Relaxed structures: SiO2

A uniaxial stress strained SiO2 along [0001]. Positive strain is tensile. The atoms and the rest of the lattice relaxed, so that the only stress is the imposed one.

SiO2 (P6222), -0.75% uniaxial strain along [0001], relaxed in PBE:
{"group": "P6_222", "cell": {"a": 5.121, "c": 5.543}, "sites": [["O", "6j", 0.208, 0.4161, 0.5], ["Si", "3c", 0, 0.5, "2/3"]]}

SiO2 (P6222), -1.5% uniaxial strain along [0001], relaxed in PBE:
{"group": "P6_222", "cell": {"a": 5.137, "c": 5.501}, "sites": [["O", "6j", 0.208, 0.4161, 0.5], ["Si", "3c", 0, 0.5, "2/3"]]}

SiO2 (P6222), -2.25% uniaxial strain along [0001], relaxed in PBE:
{"group": "P6_222", "cell": {"a": 5.153, "c": 5.46}, "sites": [["O", "6j", 0.208, 0.4161, 0.5], ["Si", "3c", 0, 0.5, "2/3"]]}

SiO2 (P6222), -2.25% uniaxial strain along [0001], other dimensions held, relaxed in PBE:
{"group": "P6_222", "cell": {"a": 5.106, "c": 5.46}, "sites": [["O", "6j", 0.2065, 0.413, 0.5], ["Si", "3c", 0, 0.5, "2/3"]]}
